Relaxed structures: Si

In pure Si, one Si atom in 64 was replaced by Rh or W. All runs used one cell of 64 atoms, in which the atoms and the lattice relaxed.

Rh substituting for Si in Si (Ia-3), 1 in 64, relaxed in r2SCAN:
{"group": "R3", "cell": {"a": 18.797, "c": 11.444}, "sites": [["Rh", "3a", 0, 0, 0.1104], ["Si", "3a", 0, 0, 0.3126], ["Si", "3a", 0, 0, 0.662], ["Si", "3a", 0, 0, 0.8677], ["Si", "9b", 0.0006, 0.5007, 0.1493], ["Si", "9b", 0.0148, 0.8846, 0.377], ["Si", "9b", 0.0156, 0.3828, 0.3849], ["Si", "9b", 0.0169, 0.3842, 0.8846], ["Si", "9b", 0.0184, 0.8835, 0.8836], ["Si", "9b", 0.034, 0.816, 0.2165], ["Si", "9b", 0.0352, 0.8185, 0.7146], ["Si", "9b", 0.0489, 0.2019, 0.9535], ["Si", "9b", 0.049, 0.7008, 0.9507], ["Si", "9b", 0.0503, 0.198, 0.4524], ["Si", "9b", 0.0505, 0.6999, 0.4497], ["Si", "9b", 0.1306, 0.0127, 0.122], ["Si", "9b", 0.1318, 0.0159, 0.6204], ["Si", "9b", 0.1506, 0.4493, 0.4511], ["Si", "9b", 0.1514, 0.4506, 0.954], ["Si", "9b", 0.1666, 0.8329, 0.982], ["Si", "9b", 0.167, 0.3348, 0.6857], ["Si", "9b", 0.1671, 0.8324, 0.1848], ["Si", "9b", 0.1842, 0.7157, 0.2138], ["Si", "9b", 0.1852, 0.7154, 0.7186]]}

Rh substituting for Si in Si (Ia-3), 1 in 64, relaxed in PBEsol:
{"group": "R3", "cell": {"a": 18.666, "c": 11.366}, "sites": [["Rh", "3a", 0, 0, 0.1041], ["Si", "3a", 0, 0, 0.3086], ["Si", "3a", 0, 0, 0.6676], ["Si", "3a", 0, 0, 0.8761], ["Si", "9b", 0.001, 0.501, 0.1484], ["Si", "9b", 0.013, 0.8846, 0.3761], ["Si", "9b", 0.0137, 0.382, 0.3839], ["Si", "9b", 0.0167, 0.3843, 0.8846], ["Si", "9b", 0.0189, 0.8836, 0.8823], ["Si", "9b", 0.0349, 0.8179, 0.2153], ["Si", "9b", 0.0362, 0.8197, 0.7129], ["Si", "9b", 0.0482, 0.2035, 0.9542], ["Si", "9b", 0.0488, 0.7008, 0.9501], ["Si", "9b", 0.0502, 0.7002, 0.4492], ["Si", "9b", 0.0503, 0.1977, 0.454], ["Si", "9b", 0.1278, 0.0086, 0.1235], ["Si", "9b", 0.131, 0.015, 0.6226], ["Si", "9b", 0.1505, 0.4488, 0.4516], ["Si", "9b", 0.1531, 0.4522, 0.9553], ["Si", "9b", 0.1668, 0.8324, 0.9793], ["Si", "9b", 0.1672, 0.8323, 0.1851], ["Si", "9b", 0.168, 0.3361, 0.6877], ["Si", "9b", 0.1838, 0.7154, 0.213], ["Si", "9b", 0.1871, 0.7154, 0.7186]]}

Rh substituting for Si in Si (Ia-3), 1 in 64, relaxed in r2SCAN+rVV10:
{"group": "R3", "cell": {"a": 18.76, "c": 11.422}, "sites": [["Rh", "3a", 0, 0, 0.3594], ["Si", "3a", 0, 0, 0.1185], ["Si", "3a", 0, 0, 0.5622], ["Si", "3a", 0, 0, 0.9123], ["Si", "9b", 0.0006, 0.5007, 0.3991], ["Si", "9b", 0.0145, 0.8846, 0.627], ["Si", "9b", 0.0155, 0.3827, 0.6349], ["Si", "9b", 0.0167, 0.3842, 0.1346], ["Si", "9b", 0.0183, 0.8835, 0.1333], ["Si", "9b", 0.0341, 0.8162, 0.4664], ["Si", "9b", 0.0353, 0.8187, 0.9644], ["Si", "9b", 0.0488, 0.202, 0.2036], ["Si", "9b", 0.0489, 0.7009, 0.2008], ["Si", "9b", 0.0503, 0.1981, 0.7025], ["Si", "9b", 0.0504, 0.6999, 0.6997], ["Si", "9b", 0.1304, 0.0124, 0.3721], ["Si", "9b", 0.1317, 0.0158, 0.8706], ["Si", "9b", 0.1508, 0.4494, 0.7012], ["Si", "9b", 0.1516, 0.4508, 0.2041], ["Si", "9b", 0.1667, 0.8329, 0.2318], ["Si", "9b", 0.1671, 0.3349, 0.936], ["Si", "9b", 0.1671, 0.8324, 0.435], ["Si", "9b", 0.1841, 0.7156, 0.4637], ["Si", "9b", 0.1851, 0.7153, 0.9685]]}

W substituting for Si in Si (Ia-3), 1 in 64, spin-polarized, relaxed in r2SCAN:
{"group": "R3", "cell": {"a": 18.838, "c": 11.453}, "sites": [["Si", "3a", 0, 0, 0.3095], ["Si", "3a", 0, 0, 0.6556], ["Si", "3a", 0, 0, 0.8587], ["Si", "9b", 0.0008, 0.5008, 0.1497], ["Si", "9b", 0.0148, 0.8853, 0.377], ["Si", "9b", 0.0152, 0.3826, 0.885], ["Si", "9b", 0.0162, 0.3838, 0.3852], ["Si", "9b", 0.0189, 0.8834, 0.8858], ["Si", "9b", 0.0338, 0.8153, 0.2183], ["Si", "9b", 0.0344, 0.8179, 0.7149], ["Si", "9b", 0.0487, 0.2026, 0.953], ["Si", "9b", 0.0489, 0.701, 0.9516], ["Si", "9b", 0.0504, 0.7, 0.4506], ["Si", "9b", 0.0508, 0.1983, 0.4522], ["Si", "9b", 0.1324, 0.016, 0.6195], ["Si", "9b", 0.1348, 0.0124, 0.1241], ["Si", "9b", 0.1485, 0.4484, 0.9554], ["Si", "9b", 0.1509, 0.4495, 0.4513], ["Si", "9b", 0.1668, 0.8332, 0.9828], ["Si", "9b", 0.1671, 0.8325, 0.6858], ["Si", "9b", 0.1672, 0.3345, 0.1854], ["Si", "9b", 0.1842, 0.7158, 0.2134], ["Si", "9b", 0.1851, 0.7157, 0.7202], ["W", "3a", 0, 0, 0.0917]]}

W substituting for Si in Si (Ia-3), 1 in 64, spin-polarized, relaxed in PBEsol:
{"group": "R3", "cell": {"a": 18.683, "c": 11.367}, "sites": [["Si", "3a", 0, 0, 0.2961], ["Si", "3a", 0, 0, 0.6474], ["Si", "3a", 0, 0, 0.8499], ["Si", "9b", 0.0009, 0.5013, 0.1496], ["Si", "9b", 0.0119, 0.8854, 0.3758], ["Si", "9b", 0.0144, 0.3832, 0.3843], ["Si", "9b", 0.0163, 0.3831, 0.8853], ["Si", "9b", 0.0213, 0.8859, 0.8877], ["Si", "9b", 0.0349, 0.8177, 0.2177], ["Si", "9b", 0.0363, 0.8206, 0.7145], ["Si", "9b", 0.0477, 0.2058, 0.956], ["Si", "9b", 0.0482, 0.7003, 0.9506], ["Si", "9b", 0.0506, 0.7, 0.4497], ["Si", "9b", 0.0519, 0.1979, 0.4535], ["Si", "9b", 0.128, 0.0042, 0.1284], ["Si", "9b", 0.1323, 0.0149, 0.6209], ["Si", "9b", 0.1511, 0.4492, 0.4527], ["Si", "9b", 0.1516, 0.4513, 0.9579], ["Si", "9b", 0.1668, 0.8314, 0.9808], ["Si", "9b", 0.167, 0.3345, 0.1868], ["Si", "9b", 0.1679, 0.8308, 0.6887], ["Si", "9b", 0.1833, 0.7151, 0.213], ["Si", "9b", 0.1903, 0.7158, 0.7227], ["W", "3a", 0, 0, 0.0765]]}

W substituting for Si in Si (Ia-3), 1 in 64, spin-polarized, relaxed in r2SCAN+rVV10:
{"group": "R3", "cell": {"a": 18.8, "c": 11.432}, "sites": [["Si", "3a", 0, 0, 0.3084], ["Si", "3a", 0, 0, 0.6546], ["Si", "3a", 0, 0, 0.8578], ["Si", "9b", 0.0008, 0.5008, 0.1497], ["Si", "9b", 0.0146, 0.8854, 0.3769], ["Si", "9b", 0.015, 0.3825, 0.885], ["Si", "9b", 0.0161, 0.3837, 0.3852], ["Si", "9b", 0.0189, 0.8835, 0.8857], ["Si", "9b", 0.0339, 0.8155, 0.2183], ["Si", "9b", 0.0346, 0.8181, 0.7147], ["Si", "9b", 0.0486, 0.2027, 0.9533], ["Si", "9b", 0.0488, 0.7011, 0.9517], ["Si", "9b", 0.0504, 0.7, 0.4506], ["Si", "9b", 0.0508, 0.1984, 0.4524], ["Si", "9b", 0.1323, 0.0158, 0.6196], ["Si", "9b", 0.1343, 0.0118, 0.1246], ["Si", "9b", 0.1487, 0.4485, 0.9557], ["Si", "9b", 0.1511, 0.4496, 0.4516], ["Si", "9b", 0.1668, 0.8331, 0.9825], ["Si", "9b", 0.1672, 0.3345, 0.1855], ["Si", "9b", 0.1672, 0.8323, 0.6863], ["Si", "9b", 0.1841, 0.7157, 0.2133], ["Si", "9b", 0.1854, 0.7156, 0.7203], ["W", "3a", 0, 0, 0.0901]]}
